Trigonal Ga2ScAlN4 from first principles

This crystal was built from Y2ScAlN4 (R3m; itself made from ScN by substitution) by replacing Y by Ga.

PBEsol: plane-wave DFT (VASP), gave the structure
PET-OMat-S: machine-learned potential, relaxed for itself
LAK: meta-GGA DFT (VASP), at the PBEsol geometry

Computing times, on virtual CPUs of a shared server
Method | k-points | One run
PBEsol (VASP) | 10×10×10 | 3.4 min on 1 CPU
LAK (VASP) | 10×10×10 | 4.5 min on 4 CPUs
PET-OMat-S | n/a | under 1 s on 1 CPU
One run is the wall time to compute the 8-atom cell from scratch, at fixed geometry with those k-points, plus any analysis of its bands, orbitals and charges, which differs between methods.

In PBEsol, the valence edge lies off the points of symmetry and was only roughly located, which at times puts the hole mass 10% or more off.

Trigonal, R3m (No. 160, hexagonal axes), with a = 3.014 Å, c = 29.281 Å
N 3a (0, 0, 0.3794), 3a (0, 0, 0.1233), 3a (0, 0, 0.8738), 3a (0, 0, 0.6228)
Al 3a (0, 0, 0.7514)
Sc 3a (0, 0, 0.0009)
Ga 3a (0, 0, 0.4992), 3a (0, 0, 0.2492)

Sc has 6 N at 2.18 Å; Al has 6 N at 2.07 to 2.08 Å; Ga has 6 N at 2.10 to 2.14 Å.

Band gap (eV): PBEsol gives 1.24, LAK gives 2.04
Formation energy (eV/atom): PBEsol gives −0.924, PET-OMat-S gives −0.784
Volume per atom (Å³): PBEsol gives 9.60, PET-OMat-S gives 9.88
Bulk modulus (GPa): PET-OMat-S gives 212
Harmonic-mean electron mass (m_e): PBEsol gives 0.382
Harmonic-mean hole mass (m_e): PBEsol gives 0.68

In PBEsol the gap is indirect; the valence edge is mainly N p; the conduction edge is mainly Sc d and Ga s.

At 0 K, PET-OMat-S finds no imaginary vibration in a supercell of 32 atoms.